Relaxed structures: WIr3O8

Biaxial strain was applied to WIr3O8 in the (100) plane. Positive strain is tensile. Indices refer to the conventional cell of the ordered crystal (C2/m). On the tetragonal axes of the simpler crystal in which W and Ir aren't told apart, (100) is of the type {100}. The atoms and the rest of the lattice relaxed, so that the only stress is the imposed one.

WIr3O8 (C2/m), -1.5% biaxial strain in the (100) plane, relaxed in PBEsol (Quantum ESPRESSO):
{"group": "C2/m", "cell": {"a": 9.358, "b": 6.177, "c": 4.45, "beta": 90.5}, "sites": [["Ir", "2b", 0, 0.5, 0], ["Ir", "4f", 0.25, 0.25, 0.5], ["O", "4i", 0.1551, 0.5, 0.3014], ["O", "4i", 0.1558, 0, 0.2929], ["O", "8j", 0.0929, 0.2397, 0.7971], ["W", "2a", 0, 0, 0]]}

WIr3O8 (C2/m), -0.75% biaxial strain in the (100) plane, relaxed in PBEsol (Quantum ESPRESSO):
{"group": "C2/m", "cell": {"a": 9.248, "b": 6.224, "c": 4.484, "beta": 90.51}, "sites": [["Ir", "2b", 0, 0.5, 0], ["Ir", "4f", 0.25, 0.25, 0.5], ["O", "4i", 0.1542, 0.5, 0.3051], ["O", "4i", 0.1549, 0, 0.2973], ["O", "8j", 0.0939, 0.24, 0.8018], ["W", "2a", 0, 0, 0]]}

WIr3O8 (C2/m), +0.75% biaxial strain in the (100) plane, relaxed in PBEsol (Quantum ESPRESSO):
{"group": "C2/m", "cell": {"a": 9.022, "b": 6.318, "c": 4.552, "beta": 90.5}, "sites": [["Ir", "2b", 0, 0.5, 0], ["Ir", "4f", 0.25, 0.25, 0.5], ["O", "4i", 0.1528, 0.5, 0.3107], ["O", "4i", 0.1531, 0, 0.3051], ["O", "8j", 0.0956, 0.2407, 0.8097], ["W", "2a", 0, 0, 0]]}

WIr3O8 (C2/m), +1.5% biaxial strain in the (100) plane, relaxed in PBEsol (Quantum ESPRESSO):
{"group": "C2/m", "cell": {"a": 8.907, "b": 6.365, "c": 4.586, "beta": 90.49}, "sites": [["Ir", "2b", 0, 0.5, 0], ["Ir", "4f", 0.25, 0.25, 0.5], ["O", "4i", 0.1521, 0.5, 0.3131], ["O", "4i", 0.1522, 0, 0.3086], ["O", "8j", 0.0966, 0.241, 0.8134], ["W", "2a", 0, 0, 0]]}

WIr3O8 (C2/m), +1.5% biaxial strain in the (100) plane, other dimensions held, relaxed in PBEsol (Quantum ESPRESSO):
{"group": "C2/m", "cell": {"a": 9.135, "b": 6.365, "c": 4.586, "beta": 90.51}, "sites": [["Ir", "2b", 0, 0.5, 0], ["Ir", "4f", 0.25, 0.25, 0.5], ["O", "4i", 0.1531, 0.5, 0.3105], ["O", "4i", 0.1533, 0, 0.3038], ["O", "8j", 0.0951, 0.2398, 0.8094], ["W", "2a", 0, 0, 0]]}
